Ru2RhPt (P2/m)

The starting structure is that of Ru (Fm-3m), with 1/4 of the Ru replaced by Pt and 1/4 of the Ru replaced by Rh in one ordered arrangement.

The geometry is from r2SCAN (our DFT code, 500 eV cutoff) under symmetry constraints. Values from PBEsol (our DFT code) follow a separate relaxation.

Computing times, on virtual CPUs of a shared Intel Xeon server
Method | k-points | One run
r2SCAN (our DFT code) | 9×15×9 | 88 s on 1 CPU
PBEsol (our DFT code) | 9×15×9 | 73 s on 1 CPU
MS-PBEl (VASP) | 9×15×9 | not given
r2SCAN+rVV10 (our DFT code) | 9×15×9 | 61 s on 1 CPU
HSE06 (our DFT code) | 7×12×7 | 83 s on 4 CPUs
One run is the wall time to compute the 4-atom cell from scratch, at fixed geometry with those k-points, plus any analysis of its bands, orbitals and charges, which differs between methods.

The plasma energy is the unscreened one, from the bands' slopes on the Fermi surface, which was sampled on a fine grid of its own, and not on the k-mesh. It is not the plasmon's energy, which is shifted by transitions between bands. Among metals that have been measured, Drude fits to optical data mostly come within 10% of such values for simple and noble metals. They are up to about 40% lower for transition metals and their compounds, and lower still for strongly correlated ones. The mean over directions is a root mean square. Spin-orbit coupling can matter with Pt: in tests on metals with 5d elements, it lowered the plasma energy by 5% typically and 17% at most. The resistivity is only the part that phonons cause in a perfect, ordered crystal, by the Boltzmann equation with harmonic phonons and no thermal expansion. In tests, half of 74 compounds measured 1.1 to 2 times r2SCAN's value, or 1.2 to 2.1 times PBEsol's, in part from their defects. A quarter measured more, carbides often several times as much, and a few about a third less than was computed. Spin-orbit coupling is left out, and can matter with Pt: in tests with Ta, W, Re, Ir and Pt, leaving it out put the resistivity 4 to 36% low. The mean over directions is the inverse of the mean conductivity, and is near a polycrystal's value.

Monoclinic, P2/m (No. 10), with a = 4.676 Å, b = 2.700 Å, c = 4.697 Å, β = 109.4°
Ru 1a (0, 0, 0), 1e (1/2, 1/2, 0)
Rh 1f (0, 1/2, 1/2)
Pt 1g (1/2, 0, 1/2)

Formation energy (eV/atom): r2SCAN gives 0.063, PBEsol gives 0.056
Volume per atom (Å³): r2SCAN gives 13.98, PBEsol gives 13.77
Resistivity from phonons at 300 K (mean over directions), in μΩ cm: r2SCAN gives 10.8, PBEsol gives 9.5
Drude plasma energy (mean over directions), in eV: r2SCAN gives 8.34, PBEsol gives 8.34

It has no band gap in r2SCAN, and the states at the Fermi level are mainly Ru d and Rh d. It has none in HSE06 either.

At 0 K, r2SCAN finds no imaginary vibration in a supercell of 180 atoms. In r2SCAN it is unstable against its elements.